Relaxed structures: MgZnO2

One point defect at a time was put into MgZnO2: O vacancy (next to 1 Mg and 3 Zn); Mg vacancy (site 2 of 2); Zn vacancy (site 1 of 2). The perfect cell has 32 atoms. Its lattice was held, and the atoms relaxed.

MgZnO2 (P-421m), relaxed in r2SCAN:
{"group": "P-42_1m", "cell": {"a": 4.556, "c": 9.105}, "sites": [["Mg", "2b", 0, 0, 0.5], ["Mg", "2c", 0, 0.5, 0.7517], ["O", "4e", 0.2473, 0.2527, 0.6243], ["O", "4e", 0.25, 0.75, 0.8746], ["Zn", "2a", 0, 0, 0], ["Zn", "2c", 0, 0.5, 0.2514]]}

MgZnO2 (P-421m), relaxed in PBEsol:
{"group": "P-42_1m", "cell": {"a": 4.559, "c": 9.108}, "sites": [["Mg", "2b", 0, 0, 0.5], ["Mg", "2c", 0, 0.5, 0.7528], ["O", "4e", 0.2476, 0.2524, 0.6248], ["O", "4e", 0.2488, 0.2512, 0.1248], ["Zn", "2a", 0, 0, 0], ["Zn", "2c", 0, 0.5, 0.2514]]}

MgZnO2 (P-421m), relaxed in r2SCAN+D3(BJ):
{"group": "P-42_1m", "cell": {"a": 4.54, "c": 9.072}, "sites": [["Mg", "2b", 0, 0, 0.5], ["Mg", "2c", 0, 0.5, 0.7517], ["O", "4e", 0.2471, 0.2529, 0.6242], ["O", "4e", 0.25, 0.75, 0.8745], ["Zn", "2a", 0, 0, 0], ["Zn", "2c", 0, 0.5, 0.2515]]}

A neutral O vacancy (next to 1 Mg and 3 Zn) in MgZnO2 (P-421m), 32-atom cell, relaxed in r2SCAN:
31
Lattice="-4.5562 4.5562 0 -4.5562 -4.5562 0 4.5562 0 9.1052" pbc="T T T"
Zn -6.827 2.27 0.005
Zn -4.548 4.549 0.005
O -3.432 -1.147 1.129
O -5.67 1.08 1.085
O -1.132 1.154 1.129
O -3.358 3.392 1.085
Mg -4.523 2.245 2.197
Mg -4.563 -2.272 2.281
Zn -6.823 -0.011 2.273
Zn -2.285 0.007 2.257
O -3.418 -3.417 3.421
O -1.109 -1.169 3.371
O -3.426 1.148 3.425
O -5.691 -1.143 3.46
Mg -2.26 -2.274 4.545
Mg -0.004 -0.018 4.545
Mg -4.564 0.028 4.586
Mg -2.306 2.286 4.586
O -1.142 -3.381 5.742
O -3.396 -1.128 5.694
O 1.103 -1.136 5.742
O -1.15 1.118 5.694
Mg -2.316 0.038 6.832
Zn 0.015 2.263 6.844
Mg 2.272 0.006 6.867
Zn -0.132 -2.146 7
O 1.143 1.135 8.009
O -3.435 1.156 7.959
O -1.134 3.412 7.966
Zn -2.13 -2.198 8.99
Zn -0.08 -0.148 8.99

A neutral O vacancy (next to 1 Mg and 3 Zn) in MgZnO2 (P-421m), 32-atom cell, relaxed in PBEsol:
31
Lattice="-4.5595 4.5595 0 -4.5595 -4.5595 0 4.5595 0 9.1083" pbc="T T T"
Zn -6.832 2.271 0.004
Zn -4.55 4.553 0.004
O -3.431 -1.142 1.122
O -5.68 1.074 1.078
O -1.137 1.151 1.122
O -3.354 3.4 1.078
Mg -4.526 2.246 2.187
Mg -4.567 -2.273 2.273
Zn -6.828 -0.011 2.274
Zn -2.286 0.006 2.257
O -3.419 -3.421 3.418
O -1.111 -1.168 3.365
O -3.426 1.147 3.42
O -5.697 -1.142 3.459
Mg -2.262 -2.275 4.547
Mg -0.005 -0.018 4.547
Mg -4.567 0.028 4.589
Mg -2.308 2.287 4.589
O -3.399 -1.131 5.702
O -1.149 1.119 5.702
O -1.141 -3.38 5.751
O 1.1 -1.139 5.751
Zn 0.015 2.265 6.847
Mg -2.311 0.032 6.851
Mg 2.273 0.007 6.879
Zn -0.132 -2.148 7.004
O 1.138 1.142 8.017
O -3.444 1.164 7.967
O -1.13 3.41 7.974
Zn -2.132 -2.201 8.992
Zn -0.079 -0.148 8.992

A neutral O vacancy (next to 1 Mg and 3 Zn) in MgZnO2 (P-421m), 32-atom cell, relaxed in r2SCAN+D3(BJ):
31
Lattice="-4.5398 4.5398 0 -4.5398 -4.5398 0 4.5398 0 9.0724" pbc="T T T"
Zn -6.803 2.262 0.006
Zn -4.532 4.533 0.006
O -3.423 -1.142 1.124
O -5.649 1.073 1.078
O -1.128 1.153 1.124
O -3.343 3.379 1.078
Zn -2.278 0.008 2.247
Mg -4.504 2.235 2.185
Mg -4.548 -2.262 2.274
Zn -6.798 -0.012 2.267
O -3.406 -3.404 3.409
O -1.104 -1.166 3.355
O -3.414 1.144 3.413
O -5.671 -1.139 3.453
Mg -2.251 -2.265 4.527
Mg -0.005 -0.019 4.527
Mg -4.547 0.029 4.573
Mg -2.299 2.277 4.573
O -1.138 -3.366 5.725
O -3.381 -1.125 5.674
O 1.096 -1.132 5.725
O -1.145 1.111 5.674
Mg -2.303 0.034 6.812
Mg 2.263 0.007 6.843
Zn 0.016 2.254 6.819
Zn -0.137 -2.133 6.981
O -3.423 1.154 7.928
O -1.13 3.4 7.937
O 1.139 1.131 7.984
Zn -2.115 -2.184 8.949
Zn -0.086 -0.154 8.949

A neutral O vacancy (next to 1 Mg and 3 Zn) in MgZnO2 (P-421m), 32-atom cell, relaxed in HSE06:
31
Lattice="-4.5645 4.5645 0 -4.5645 -4.5645 0 4.5645 0 9.1252" pbc="T T T"
Zn -6.84 2.276 0.003
Zn -4.558 4.558 0.003
O -3.435 -1.151 1.14
O -5.683 1.097 1.103
O -1.131 1.153 1.14
O -3.379 3.401 1.103
Mg -4.539 2.256 2.221
Mg -4.569 -2.278 2.287
Zn -6.837 -0.01 2.283
Zn -2.287 0.005 2.274
O -3.426 -3.421 3.433
O -1.114 -1.168 3.394
O -3.434 1.152 3.436
O -5.699 -1.148 3.463
Mg -2.267 -2.28 4.557
Mg -4.573 0.023 4.587
Mg -0.003 -0.015 4.557
Mg -2.306 2.29 4.587
O -1.147 -3.398 5.741
O -3.404 -1.129 5.7
O 1.116 -1.135 5.741
O -1.153 1.122 5.7
Mg -2.322 0.039 6.832
Mg 2.278 0.005 6.873
Zn 0.012 2.271 6.852
Zn -0.11 -2.172 6.981
O 1.146 1.136 8.012
O -3.432 1.15 7.973
O -1.139 3.422 7.978
Zn -2.161 -2.218 9.033
Zn -0.065 -0.122 9.033

A neutral Mg vacancy (site 2 of 2) in MgZnO2 (P-421m), 32-atom cell, spin-polarized, relaxed in r2SCAN:
{"group": "I-4", "cell": {"a": 6.443, "c": 18.21}, "sites": [["Mg", "2c", 0, 0.5, 0.25], ["Mg", "4e", 0, 0, 0.2574], ["Mg", "8g", 0.243, 0.252, 0.1224], ["O", "8g", 0.0004, 0.2565, 0.0581], ["O", "8g", 0.0006, 0.2459, 0.5649], ["O", "8g", 0.0033, 0.2019, 0.8216], ["O", "8g", 0.0042, 0.745, 0.314], ["Zn", "2a", 0, 0, 0], ["Zn", "2b", 0, 0, 0.5], ["Zn", "4f", 0, 0.5, 0.505], ["Zn", "8g", 0.2436, 0.7447, 0.1231]]}

A neutral Mg vacancy (site 2 of 2) in MgZnO2 (P-421m), 32-atom cell, spin-polarized, relaxed in PBEsol:
{"group": "I-4", "cell": {"a": 6.448, "c": 18.217}, "sites": [["Mg", "2c", 0, 0.5, 0.25], ["Mg", "4e", 0, 0, 0.2563], ["Mg", "8g", 0.2445, 0.2511, 0.1224], ["O", "8g", 0.001, 0.7537, 0.5641], ["O", "8g", 0.0011, 0.7443, 0.0582], ["O", "8g", 0.0036, 0.7456, 0.3142], ["O", "8g", 0.0039, 0.2067, 0.8214], ["Zn", "2a", 0, 0, 0], ["Zn", "2b", 0, 0, 0.5], ["Zn", "4f", 0, 0.5, 0.5043], ["Zn", "8g", 0.2445, 0.7464, 0.1238]]}

A neutral Mg vacancy (site 2 of 2) in MgZnO2 (P-421m), 32-atom cell, spin-polarized, relaxed in r2SCAN+D3(BJ):
{"group": "I-4", "cell": {"a": 6.42, "c": 18.145}, "sites": [["Mg", "2c", 0, 0.5, 0.25], ["Mg", "4e", 0, 0, 0.2576], ["Mg", "8g", 0.2433, 0.2515, 0.1225], ["O", "8g", 0.0003, 0.2562, 0.0584], ["O", "8g", 0.0006, 0.2461, 0.5649], ["O", "8g", 0.0033, 0.2036, 0.8209], ["O", "8g", 0.0044, 0.7448, 0.314], ["Zn", "2a", 0, 0, 0], ["Zn", "2b", 0, 0, 0.5], ["Zn", "4f", 0, 0.5, 0.5047], ["Zn", "8g", 0.244, 0.7451, 0.1233]]}

A neutral Mg vacancy (site 2 of 2) in MgZnO2 (P-421m), 32-atom cell, spin-polarized, relaxed in HSE06:
{"group": "I-4", "cell": {"a": 6.455, "c": 18.25}, "sites": [["Mg", "2c", 0, 0.5, 0.25], ["Mg", "4e", 0, 0, 0.2584], ["Mg", "8g", 0.2407, 0.2527, 0.1221], ["O", "8g", 0.0009, 0.2577, 0.0574], ["O", "8g", 0.0014, 0.2454, 0.5658], ["O", "8g", 0.0023, 0.1944, 0.8223], ["O", "8g", 0.0046, 0.7444, 0.3139], ["Zn", "2a", 0, 0, 0], ["Zn", "2b", 0, 0, 0.5], ["Zn", "4f", 0, 0.5, 0.506], ["Zn", "8g", 0.242, 0.743, 0.1226]]}

A neutral Zn vacancy (site 1 of 2) in MgZnO2 (P-421m), 32-atom cell, spin-polarized, relaxed in r2SCAN:
{"group": "Imm2", "cell": {"a": 6.443, "b": 6.443, "c": 18.21}, "sites": [["Mg", "2a", 0, 0, 0.1201], ["Mg", "2a", 0, 0, 0.6332], ["Mg", "2b", 0, 0.5, 0.3785], ["Mg", "2b", 0, 0.5, 0.8688], ["Mg", "8e", 0.2456, 0.2581, 0.9976], ["O", "4c", 0.2098, 0, 0.1962], ["O", "4c", 0.2399, 0.5, 0.9326], ["O", "4c", 0.245, 0.5, 0.1896], ["O", "4c", 0.2499, 0.5, 0.4402], ["O", "4d", 0, 0.1967, 0.553], ["O", "4d", 0, 0.245, 0.8108], ["O", "4d", 0, 0.2519, 0.0608], ["O", "4d", 0, 0.2559, 0.3167], ["Zn", "2a", 0, 0, 0.3761], ["Zn", "2a", 0, 0, 0.8761], ["Zn", "2b", 0, 0.5, 0.1248], ["Zn", "8e", 0.2438, 0.2514, 0.252]]}

A neutral Zn vacancy (site 1 of 2) in MgZnO2 (P-421m), 32-atom cell, spin-polarized, relaxed in r2SCAN+D3(BJ):
{"group": "Imm2", "cell": {"a": 6.42, "b": 6.42, "c": 18.145}, "sites": [["Mg", "2a", 0, 0, 0.1199], ["Mg", "2a", 0, 0, 0.6334], ["Mg", "2b", 0, 0.5, 0.3782], ["Mg", "2b", 0, 0.5, 0.869], ["Mg", "8e", 0.246, 0.2577, 0.9978], ["O", "4c", 0.212, 0, 0.1955], ["O", "4c", 0.2402, 0.5, 0.9328], ["O", "4c", 0.2448, 0.5, 0.1897], ["O", "4c", 0.2494, 0.5, 0.4401], ["O", "4d", 0, 0.1979, 0.5536], ["O", "4d", 0, 0.2452, 0.8109], ["O", "4d", 0, 0.2518, 0.0608], ["O", "4d", 0, 0.2553, 0.3164], ["Zn", "2a", 0, 0, 0.3762], ["Zn", "2a", 0, 0, 0.8763], ["Zn", "2b", 0, 0.5, 0.1247], ["Zn", "8e", 0.2444, 0.2508, 0.2518]]}
